Relaxed structures: Sn2Si3

In Sn2Si3, a fraction x of the Sn atoms was replaced by C. Every composition used one cell of 10 atoms with 4 of these sites, and the atoms and the lattice relaxed.

Sn2Si3 (Cm), relaxed in AM05 (SIESTA):
{"group": "Cm", "cell": {"a": 13.738, "b": 4.157, "c": 10.199, "beta": 119.0}, "sites": [["Si", "2a", 0.0008, 0, 0.7722], ["Si", "2a", 0.0963, 0.5, 0.8904], ["Si", "2a", 0.1993, 0, 0.3205], ["Si", "2a", 0.2204, 0, 0.5646], ["Si", "2a", 0.2762, 0.5, 0.9083], ["Si", "2a", 0.3053, 0.5, 0.6958], ["Sn", "2a", 0.0201, 0, 0.5306], ["Sn", "2a", 0.1075, 0.5, 0.1544], ["Sn", "2a", 0.3791, 0, 0.0646], ["Sn", "2a", 0.3951, 0, 0.3487]]}

Sn3CSi6 (Cm), relaxed in r2SCAN (our DFT code):
{"group": "Cm", "cell": {"a": 13.068, "b": 3.942, "c": 9.662, "beta": 119.11}, "sites": [["C", "2a", 0.105, 0.5, 0.648], ["Si", "2a", 0.0096, 0, 0.2528], ["Si", "2a", 0.2033, 0, 0.2987], ["Si", "2a", 0.2173, 0, 0.0646], ["Si", "2a", 0.2582, 0.5, 0.6741], ["Si", "2a", 0.2885, 0.5, 0.4511], ["Si", "2a", 0.4113, 0, 0.1188], ["Sn", "2a", 0.0126, 0, 0.5252], ["Sn", "2a", 0.1114, 0.5, 0.8815], ["Sn", "2a", 0.3829, 0, 0.8352]]}

Sn3CSi6 (Cm), relaxed in PBEsol (our DFT code):
{"group": "Cm", "cell": {"a": 13.026, "b": 3.928, "c": 9.635, "beta": 119.14}, "sites": [["C", "2a", 0.104, 0.5, 0.6473], ["Si", "2a", 0.0101, 0, 0.2538], ["Si", "2a", 0.2038, 0, 0.2988], ["Si", "2a", 0.2174, 0, 0.0644], ["Si", "2a", 0.2573, 0.5, 0.6733], ["Si", "2a", 0.2888, 0.5, 0.4514], ["Si", "2a", 0.4118, 0, 0.1192], ["Sn", "2a", 0.0127, 0, 0.526], ["Sn", "2a", 0.1112, 0.5, 0.8807], ["Sn", "2a", 0.3828, 0, 0.835]]}

Sn3CSi6 (Cm), relaxed in HSE06 (our DFT code):
{"group": "Cm", "cell": {"a": 13.037, "b": 3.931, "c": 9.647, "beta": 119.1}, "sites": [["C", "2a", 0.3955, 0, 0.3522], ["Si", "2a", 0.0887, 0.5, 0.8813], ["Si", "2a", 0.2112, 0, 0.5487], ["Si", "2a", 0.242, 0, 0.3258], ["Si", "2a", 0.283, 0.5, 0.9359], ["Si", "2a", 0.2966, 0.5, 0.7013], ["Si", "2a", 0.4904, 0.5, 0.7466], ["Sn", "2a", 0.1171, 0.5, 0.1648], ["Sn", "2a", 0.3887, 0, 0.1192], ["Sn", "2a", 0.487, 0.5, 0.4742]]}

SnCSi3 (Cm), relaxed in PBEsol (our DFT code):
{"group": "Cm", "cell": {"a": 12.353, "b": 3.63, "c": 8.978, "beta": 118.39}, "sites": [["C", "2a", 0.0178, 0, 0.5457], ["C", "2a", 0.1194, 0.5, 0.1463], ["Si", "2a", 0.0048, 0, 0.7474], ["Si", "2a", 0.1031, 0.5, 0.9254], ["Si", "2a", 0.1637, 0, 0.525], ["Si", "2a", 0.1709, 0, 0.2644], ["Si", "2a", 0.2883, 0.5, 0.917], ["Si", "2a", 0.2907, 0.5, 0.6615], ["Sn", "2a", 0.4128, 0, 0.4076], ["Sn", "2a", 0.4285, 0, 0.1095]]}

SnCSi3 (Cm), relaxed in HSE06 (our DFT code):
{"group": "Cm", "cell": {"a": 12.335, "b": 3.664, "c": 8.985, "beta": 118.66}, "sites": [["C", "2a", 0.0165, 0, 0.5441], ["C", "2a", 0.1183, 0.5, 0.1453], ["Si", "2a", 0.0039, 0, 0.7463], ["Si", "2a", 0.1022, 0.5, 0.9239], ["Si", "2a", 0.1644, 0, 0.5265], ["Si", "2a", 0.1729, 0, 0.2666], ["Si", "2a", 0.2893, 0.5, 0.6642], ["Si", "2a", 0.2902, 0.5, 0.9214], ["Sn", "2a", 0.4146, 0, 0.4048], ["Sn", "2a", 0.4277, 0, 0.1069]]}

SnCSi3 (Cm), relaxed in AM05 (SIESTA):
{"group": "Cm", "cell": {"a": 12.394, "b": 3.647, "c": 9.015, "beta": 118.4}, "sites": [["C", "2a", 0.3804, 0, 0.8531], ["C", "2a", 0.4826, 0.5, 0.4547], ["Si", "2a", 0.2093, 0, 0.338], ["Si", "2a", 0.2117, 0, 0.0827], ["Si", "2a", 0.3286, 0.5, 0.7348], ["Si", "2a", 0.3358, 0.5, 0.4746], ["Si", "2a", 0.3971, 0, 0.075], ["Si", "2a", 0.4954, 0.5, 0.2523], ["Sn", "2a", 0.0719, 0.5, 0.8913], ["Sn", "2a", 0.0872, 0.5, 0.5935]]}

SnC3Si6 (Cm), relaxed in r2SCAN (our DFT code):
{"group": "Cm", "cell": {"a": 11.688, "b": 3.447, "c": 8.598, "beta": 118.98}, "sites": [["C", "2a", 0.0069, 0, 0.5155], ["C", "2a", 0.0747, 0.5, 0.1332], ["C", "2a", 0.4281, 0, 0.1006], ["Si", "2a", 0.008, 0, 0.7337], ["Si", "2a", 0.1108, 0.5, 0.9326], ["Si", "2a", 0.1584, 0, 0.2557], ["Si", "2a", 0.173, 0, 0.536], ["Si", "2a", 0.3009, 0.5, 0.7024], ["Si", "2a", 0.3335, 0.5, 0.9921], ["Sn", "2a", 0.4055, 0, 0.3482]]}

SnC3Si6 (Cm), relaxed in PBEsol (our DFT code):
{"group": "Cm", "cell": {"a": 11.642, "b": 3.427, "c": 8.591, "beta": 118.94}, "sites": [["C", "2a", 0.0709, 0.5, 0.8989], ["C", "2a", 0.4263, 0, 0.8671], ["C", "2a", 0.4939, 0.5, 0.4856], ["Si", "2a", 0.1643, 0, 0.0043], ["Si", "2a", 0.1984, 0, 0.295], ["Si", "2a", 0.3277, 0.5, 0.4663], ["Si", "2a", 0.3435, 0.5, 0.7478], ["Si", "2a", 0.3874, 0, 0.0642], ["Si", "2a", 0.4919, 0.5, 0.2672], ["Sn", "2a", 0.0958, 0.5, 0.6535]]}

SnC3Si6 (Cm), relaxed in HSE06 (our DFT code):
{"group": "Cm", "cell": {"a": 11.665, "b": 3.437, "c": 8.575, "beta": 118.92}, "sites": [["C", "2a", 0.0714, 0.5, 0.8985], ["C", "2a", 0.4257, 0, 0.8668], ["C", "2a", 0.4938, 0.5, 0.4856], ["Si", "2a", 0.1673, 0, 0.0083], ["Si", "2a", 0.1995, 0, 0.2983], ["Si", "2a", 0.3268, 0.5, 0.4632], ["Si", "2a", 0.3406, 0.5, 0.7436], ["Si", "2a", 0.39, 0, 0.0684], ["Si", "2a", 0.4915, 0.5, 0.2661], ["Sn", "2a", 0.0935, 0.5, 0.6512]]}

C2Si3 (Cm), unstable to distortion according to a learned potential, relaxed in AM05 (SIESTA):
{"group": "Cm", "cell": {"a": 10.443, "b": 2.742, "c": 9.235, "beta": 117.54}, "sites": [["C", "2a", 0.0767, 0.5, 0.171], ["C", "2a", 0.4032, 0, 0.3126], ["C", "2a", 0.4236, 0, 0.155], ["C", "2a", 0.4668, 0.5, 0.4129], ["Si", "2a", 0.0012, 0, 0.6376], ["Si", "2a", 0.0761, 0.5, 0.9643], ["Si", "2a", 0.1808, 0, 0.5285], ["Si", "2a", 0.2045, 0, 0.2881], ["Si", "2a", 0.3134, 0.5, 0.0076], ["Si", "2a", 0.3539, 0.5, 0.7724]]}
